Relaxed structures: Hg5ZnS3Se3

In Hg5ZnS3Se3, one S atom in 9 (site 3 of 3) was replaced by P, Cl or Sb. All runs used one cell of 36 atoms, in which the atoms and the lattice relaxed.

P substituting for S (site 3 of 3) in Hg5ZnS3Se3 (P3m1), 1 in 9, relaxed in r2SCAN:
{"group": "P31m", "cell": {"a": 7.274, "c": 20.873}, "sites": [["Hg", "1a", 0, 0, 0.0138], ["Hg", "1a", 0, 0, 0.6636], ["Hg", "2b", "1/3", "2/3", 0.0096], ["Hg", "2b", "1/3", "2/3", 0.6688], ["Hg", "3c", 0, 0.6617, 0.4874], ["Hg", "3c", 0, 0.6698, 0.8308], ["Hg", "3c", 0, 0.6851, 0.1759], ["P", "1a", 0, 0, 0.2166], ["S", "2b", "1/3", "2/3", 0.2113], ["S", "3c", 0, 0.6637, 0.0494], ["S", "3c", 0, 0.669, 0.7086], ["Se", "1a", 0, 0, 0.5372], ["Se", "1a", 0, 0, 0.8829], ["Se", "2b", "1/3", "2/3", 0.5409], ["Se", "2b", "1/3", "2/3", 0.8802], ["Se", "3c", 0, 0.6632, 0.3613], ["Zn", "1a", 0, 0, 0.3276], ["Zn", "2b", "1/3", "2/3", 0.3231]]}

P substituting for S (site 3 of 3) in Hg5ZnS3Se3 (P3m1), 1 in 9, relaxed in PBEsol:
{"group": "P31m", "cell": {"a": 7.219, "c": 20.685}, "sites": [["Hg", "1a", 0, 0, 0.0129], ["Hg", "1a", 0, 0, 0.6652], ["Hg", "2b", "1/3", "2/3", 0.0101], ["Hg", "2b", "1/3", "2/3", 0.6685], ["Hg", "3c", 0, 0.6632, 0.4876], ["Hg", "3c", 0, 0.6687, 0.8308], ["Hg", "3c", 0, 0.683, 0.1753], ["P", "1a", 0, 0, 0.216], ["S", "2b", "1/3", "2/3", 0.2108], ["S", "3c", 0, 0.6643, 0.0496], ["S", "3c", 0, 0.6682, 0.7087], ["Se", "1a", 0, 0, 0.5381], ["Se", "1a", 0, 0, 0.8826], ["Se", "2b", "1/3", "2/3", 0.5407], ["Se", "2b", "1/3", "2/3", 0.8807], ["Se", "3c", 0, 0.6635, 0.3613], ["Zn", "1a", 0, 0, 0.3274], ["Zn", "2b", "1/3", "2/3", 0.3232]]}

P substituting for S (site 3 of 3) in Hg5ZnS3Se3 (P3m1), 1 in 9, relaxed in HSE06:
{"group": "P31m", "cell": {"a": 7.288, "c": 20.814}, "sites": [["Hg", "1a", 0, 0, 0.0119], ["Hg", "1a", 0, 0, 0.6656], ["Hg", "2b", "1/3", "2/3", 0.0095], ["Hg", "2b", "1/3", "2/3", 0.6684], ["Hg", "3c", 0, 0.6636, 0.4888], ["Hg", "3c", 0, 0.6684, 0.831], ["Hg", "3c", 0, 0.6835, 0.1748], ["P", "1a", 0, 0, 0.2155], ["S", "2b", "1/3", "2/3", 0.2109], ["S", "3c", 0, 0.6645, 0.0487], ["S", "3c", 0, 0.6679, 0.7085], ["Se", "1a", 0, 0, 0.5384], ["Se", "1a", 0, 0, 0.8815], ["Se", "2b", "1/3", "2/3", 0.5407], ["Se", "2b", "1/3", "2/3", 0.8799], ["Se", "3c", 0, 0.6635, 0.3625], ["Zn", "1a", 0, 0, 0.3275], ["Zn", "2b", "1/3", "2/3", 0.3239]]}

Cl substituting for S (site 3 of 3) in Hg5ZnS3Se3 (P3m1), 1 in 9, relaxed in r2SCAN:
{"group": "P31m", "cell": {"a": 7.323, "c": 21.009}, "sites": [["Cl", "1a", 0, 0, 0.2182], ["Hg", "1a", 0, 0, 0.0108], ["Hg", "1a", 0, 0, 0.6675], ["Hg", "2b", "1/3", "2/3", 0.002], ["Hg", "2b", "1/3", "2/3", 0.6684], ["Hg", "3c", 0, 0.6085, 0.1651], ["Hg", "3c", 0, 0.6668, 0.4919], ["Hg", "3c", 0, 0.6727, 0.8287], ["S", "2b", "1/3", "2/3", 0.2205], ["S", "3c", 0, 0.663, 0.0492], ["S", "3c", 0, 0.6675, 0.7075], ["Se", "1a", 0, 0, 0.5398], ["Se", "1a", 0, 0, 0.8833], ["Se", "2b", "1/3", "2/3", 0.5401], ["Se", "2b", "1/3", "2/3", 0.8772], ["Se", "3c", 0, 0.6681, 0.3632], ["Zn", "1a", 0, 0, 0.3307], ["Zn", "2b", "1/3", "2/3", 0.3332]]}

Cl substituting for S (site 3 of 3) in Hg5ZnS3Se3 (P3m1), 1 in 9, relaxed in PBEsol:
{"group": "P31m", "cell": {"a": 7.271, "c": 20.782}, "sites": [["Cl", "1a", 0, 0, 0.217], ["Hg", "1a", 0, 0, 0.0099], ["Hg", "1a", 0, 0, 0.6685], ["Hg", "2b", "1/3", "2/3", 0.0033], ["Hg", "2b", "1/3", "2/3", 0.6687], ["Hg", "3c", 0, 0.6138, 0.1656], ["Hg", "3c", 0, 0.6672, 0.4921], ["Hg", "3c", 0, 0.6709, 0.829], ["S", "2b", "1/3", "2/3", 0.2197], ["S", "3c", 0, 0.664, 0.0486], ["S", "3c", 0, 0.6672, 0.7074], ["Se", "1a", 0, 0, 0.5402], ["Se", "1a", 0, 0, 0.8822], ["Se", "2b", "1/3", "2/3", 0.54], ["Se", "2b", "1/3", "2/3", 0.8776], ["Se", "3c", 0, 0.6681, 0.3631], ["Zn", "1a", 0, 0, 0.3306], ["Zn", "2b", "1/3", "2/3", 0.3329]]}

Cl substituting for S (site 3 of 3) in Hg5ZnS3Se3 (P3m1), 1 in 9, relaxed in HSE06:
{"group": "P31m", "cell": {"a": 7.347, "c": 20.95}, "sites": [["Cl", "1a", 0, 0, 0.2183], ["Hg", "1a", 0, 0, 0.0102], ["Hg", "1a", 0, 0, 0.6682], ["Hg", "2b", "1/3", "2/3", 0.002], ["Hg", "2b", "1/3", "2/3", 0.6691], ["Hg", "3c", 0, 0.6077, 0.1644], ["Hg", "3c", 0, 0.6666, 0.4933], ["Hg", "3c", 0, 0.6718, 0.8294], ["S", "2b", "1/3", "2/3", 0.2189], ["S", "3c", 0, 0.6629, 0.0483], ["S", "3c", 0, 0.6674, 0.7074], ["Se", "1a", 0, 0, 0.5398], ["Se", "1a", 0, 0, 0.8819], ["Se", "2b", "1/3", "2/3", 0.5401], ["Se", "2b", "1/3", "2/3", 0.8765], ["Se", "3c", 0, 0.6677, 0.3642], ["Zn", "1a", 0, 0, 0.3314], ["Zn", "2b", "1/3", "2/3", 0.3331]]}

Sb substituting for S (site 3 of 3) in Hg5ZnS3Se3 (P3m1), 1 in 9, relaxed in r2SCAN:
{"group": "P31m", "cell": {"a": 7.31, "c": 21.049}, "sites": [["Hg", "1a", 0, 0, 0.0166], ["Hg", "1a", 0, 0, 0.6608], ["Hg", "2b", "1/3", "2/3", 0.0012], ["Hg", "2b", "1/3", "2/3", 0.6722], ["Hg", "3c", 0, 0.6563, 0.4915], ["Hg", "3c", 0, 0.6585, 0.1685], ["Hg", "3c", 0, 0.6777, 0.8296], ["S", "2b", "1/3", "2/3", 0.2145], ["S", "3c", 0, 0.6581, 0.0456], ["S", "3c", 0, 0.672, 0.7084], ["Sb", "1a", 0, 0, 0.2171], ["Se", "1a", 0, 0, 0.536], ["Se", "1a", 0, 0, 0.8852], ["Se", "2b", "1/3", "2/3", 0.5443], ["Se", "2b", "1/3", "2/3", 0.8754], ["Se", "3c", 0, 0.66, 0.3654], ["Zn", "1a", 0, 0, 0.3393], ["Zn", "2b", "1/3", "2/3", 0.3265]]}

Sb substituting for S (site 3 of 3) in Hg5ZnS3Se3 (P3m1), 1 in 9, relaxed in PBEsol:
{"group": "P31m", "cell": {"a": 7.258, "c": 20.842}, "sites": [["Hg", "1a", 0, 0, 0.0152], ["Hg", "1a", 0, 0, 0.663], ["Hg", "2b", "1/3", "2/3", 0.0025], ["Hg", "2b", "1/3", "2/3", 0.6716], ["Hg", "3c", 0, 0.6565, 0.1685], ["Hg", "3c", 0, 0.6584, 0.4915], ["Hg", "3c", 0, 0.6755, 0.8297], ["S", "2b", "1/3", "2/3", 0.2137], ["S", "3c", 0, 0.6591, 0.0455], ["S", "3c", 0, 0.6708, 0.7084], ["Sb", "1a", 0, 0, 0.2166], ["Se", "1a", 0, 0, 0.5371], ["Se", "1a", 0, 0, 0.8843], ["Se", "2b", "1/3", "2/3", 0.5438], ["Se", "2b", "1/3", "2/3", 0.876], ["Se", "3c", 0, 0.6602, 0.3653], ["Zn", "1a", 0, 0, 0.3393], ["Zn", "2b", "1/3", "2/3", 0.3264]]}

Sb substituting for S (site 3 of 3) in Hg5ZnS3Se3 (P3m1), 1 in 9, relaxed in HSE06:
{"group": "P31m", "cell": {"a": 7.328, "c": 20.946}, "sites": [["Hg", "1a", 0, 0, 0.0128], ["Hg", "1a", 0, 0, 0.6635], ["Hg", "2b", "1/3", "2/3", 0.0016], ["Hg", "2b", "1/3", "2/3", 0.6711], ["Hg", "3c", 0, 0.6583, 0.1681], ["Hg", "3c", 0, 0.6591, 0.4929], ["Hg", "3c", 0, 0.6743, 0.8299], ["S", "2b", "1/3", "2/3", 0.2133], ["S", "3c", 0, 0.6598, 0.045], ["S", "3c", 0, 0.6701, 0.7082], ["Sb", "1a", 0, 0, 0.217], ["Se", "1a", 0, 0, 0.5375], ["Se", "1a", 0, 0, 0.8828], ["Se", "2b", "1/3", "2/3", 0.5435], ["Se", "2b", "1/3", "2/3", 0.8756], ["Se", "3c", 0, 0.6598, 0.3665], ["Zn", "1a", 0, 0, 0.3398], ["Zn", "2b", "1/3", "2/3", 0.3272]]}
